Relaxed structures: In2Ga3As4Sb

The amount of Cd in In2Ga3As4Sb was varied, by putting it in place of one In atom (next to 4 As) in cells of 30 and 20 atoms. In each cell the atoms and the lattice relaxed.

In2Ga3As4Sb (R3m), relaxed in LDA (CP2K):
{"group": "R3m", "cell": {"a": 4.162, "c": 50.994}, "sites": [["As", "3a", 0, 0, 0.0493], ["As", "3a", 0, 0, 0.2505], ["As", "3a", 0, 0, 0.4447], ["As", "3a", 0, 0, 0.6537], ["Ga", "3a", 0, 0, 0.0014], ["Ga", "3a", 0, 0, 0.203], ["Ga", "3a", 0, 0, 0.3969], ["In", "3a", 0, 0, 0.6025], ["In", "3a", 0, 0, 0.7966], ["Sb", "3a", 0, 0, 0.8513]]}

Cd substituting for In (next to 4 As) in In2Ga3As4Sb (R3m), 16.7% Cd, relaxed in r2SCAN (VASP):
30
Lattice="6.2825 -3.6272 -0.0299 6.2869 3.6347 -0.015 -2.1553 1.2444 17.1864" pbc="T T T"
As 4.209 2.413 0.64
As 2.107 -1.215 0.675
As 6.295 -1.215 0.66
In 2.085 -1.198 3.336
In 6.27 -1.204 3.321
Cd 4.18 2.429 3.256
As 6.276 1.22 4.239
As 10.474 1.196 4.228
As 2.113 1.223 4.258
Ga 4.139 -2.37 6.645
Ga 6.242 1.239 6.647
Ga 2.029 1.23 6.66
Sb 8.351 0.022 7.63
Sb 4.15 0.037 7.656
Sb 6.237 3.652 7.656
In 4.147 0.03 10.478
In 8.338 0.029 10.451
In 6.242 3.658 10.478
As 6.249 -1.183 11.418
As 4.151 2.446 11.44
As 8.343 2.444 11.418
Ga 6.238 -1.174 13.875
Ga 8.33 2.449 13.875
Ga 4.136 2.455 13.895
As 4.147 -2.386 14.619
As 2.047 1.231 14.634
As 6.232 1.245 14.624
Ga 6.244 1.238 17.099
Ga 2.042 1.256 17.105
Ga 4.127 4.867 17.105

Cd substituting for In (next to 4 As) in In2Ga3As4Sb (R3m), 16.7% Cd, relaxed in PBEsol (VASP):
30
Lattice="6.2798 -3.6256 -0.0303 6.2843 3.6335 -0.0151 -2.1554 1.2444 17.1036" pbc="T T T"
As 4.208 2.412 0.633
As 2.108 -1.216 0.667
As 6.295 -1.215 0.652
Cd 4.178 2.429 3.232
In 2.083 -1.197 3.318
In 6.267 -1.203 3.302
As 2.118 1.229 4.224
As 6.26 1.227 4.205
As 10.467 1.187 4.194
Ga 4.137 -2.369 6.615
Ga 2.029 1.23 6.63
Ga 6.241 1.238 6.615
Sb 4.147 0.038 7.616
Sb 8.346 0.022 7.592
Sb 6.233 3.651 7.616
In 4.145 0.029 10.427
In 8.334 0.03 10.402
In 6.24 3.658 10.427
As 6.246 -1.182 11.36
As 4.15 2.445 11.381
As 8.34 2.444 11.36
Ga 6.232 -1.173 13.819
Ga 4.133 2.455 13.839
Ga 8.325 2.451 13.819
As 4.143 -2.385 14.548
As 2.045 1.233 14.563
As 6.229 1.245 14.552
Ga 6.241 1.238 17.029
Ga 2.043 1.253 17.036
Ga 4.129 4.866 17.036

Cd substituting for In (next to 4 As) in In2Ga3As4Sb (R3m), 16.7% Cd, relaxed in LDA (CP2K):
30
Lattice="6.2351 -3.5998 -0.0302 6.2392 3.607 -0.0151 -2.1403 1.2357 16.973" pbc="T T T"
As 6.25 -1.207 0.647
As 4.178 2.394 0.636
As 2.093 -1.207 0.662
Cd 4.146 2.413 3.215
In 2.067 -1.189 3.291
In 6.221 -1.193 3.276
As 2.101 1.221 4.195
As 6.214 1.219 4.175
As 10.391 1.179 4.165
Ga 4.108 -2.353 6.574
Ga 2.015 1.221 6.59
Ga 6.196 1.229 6.574
Sb 8.285 0.023 7.529
Sb 4.117 0.038 7.554
Sb 6.188 3.625 7.554
In 4.116 0.029 10.34
In 8.275 0.029 10.316
In 6.195 3.631 10.34
As 6.202 -1.175 11.269
As 4.121 2.427 11.29
As 8.28 2.425 11.269
Ga 6.188 -1.165 13.712
Ga 4.104 2.437 13.731
Ga 8.265 2.433 13.712
As 4.113 -2.368 14.435
As 6.185 1.235 14.44
As 2.031 1.224 14.45
Ga 2.028 1.245 16.905
Ga 6.196 1.229 16.899
Ga 4.098 4.83 16.905

Cd substituting for In (next to 4 As) in In2Ga3As4Sb (R3m), 25% Cd, relaxed in r2SCAN (VASP):
20
Lattice="-4.1715 0 0 2.0858 -3.6126 0 2.0858 -1.2042 34.7021" pbc="T T T"
As -2.086 -1.204 0.652
Cd -2.086 -1.204 3.272
As 0 -2.408 4.373
Ga 0 -2.408 6.744
Sb 2.086 -3.613 7.81
In 2.086 -3.613 10.63
As -2.086 -1.204 11.613
Ga -2.086 -1.204 14.058
As 0 -2.408 14.819
Ga 0 -2.408 17.275
As 2.086 -3.613 18.04
In 2.086 -3.613 20.679
As -2.086 -1.204 21.657
Ga -2.086 -1.204 24.092
Sb 0 -2.408 25.09
In 0 -2.408 27.933
As 2.086 -3.613 28.89
Ga 2.086 -3.613 31.365
As -2.086 -1.204 32.11
Ga -2.086 -1.204 34.594

Cd substituting for In (next to 4 As) in In2Ga3As4Sb (R3m), 25% Cd, relaxed in PBEsol (VASP):
20
Lattice="-4.1607 0 0 2.0804 -3.6033 0 2.0804 -1.2011 34.5844" pbc="T T T"
As -2.08 -1.201 0.659
Cd -2.08 -1.201 3.262
As 0 -2.402 4.332
Ga 0 -2.402 6.706
Sb 2.08 -3.603 7.772
In 2.08 -3.603 10.58
As -2.08 -1.201 11.563
Ga -2.08 -1.201 14.011
As 0 -2.402 14.766
Ga 0 -2.402 17.224
As 2.08 -3.603 17.98
In 2.08 -3.603 20.611
As -2.08 -1.201 21.589
Ga -2.08 -1.201 24.022
Sb 0 -2.402 25.016
In 0 -2.402 27.84
As 2.08 -3.603 28.798
Ga 2.08 -3.603 31.267
As -2.08 -1.201 32.006
Ga -2.08 -1.201 34.485

Cd substituting for In (next to 4 As) in In2Ga3As4Sb (R3m), 25% Cd, relaxed in LDA (CP2K):
20
Lattice="-4.1315 0 0 2.0658 -3.578 0 2.0658 -1.1927 34.3049" pbc="T T T"
As -2.066 -1.193 0.663
Cd -2.066 -1.193 3.244
As 0 -2.385 4.296
Ga 0 -2.385 6.659
Sb 2.066 -3.578 7.7
In 2.066 -3.578 10.483
As -2.066 -1.193 11.462
Ga -2.066 -1.193 13.892
As 0 -2.385 14.642
Ga 0 -2.385 17.081
As 2.066 -3.578 17.832
In 2.066 -3.578 20.445
As -2.066 -1.193 21.418
Ga -2.066 -1.193 23.837
Sb 0 -2.385 24.811
In 0 -2.385 27.61
As 2.066 -3.578 28.566
Ga 2.066 -3.578 31.017
As -2.066 -1.193 31.753
Ga -2.066 -1.193 34.213
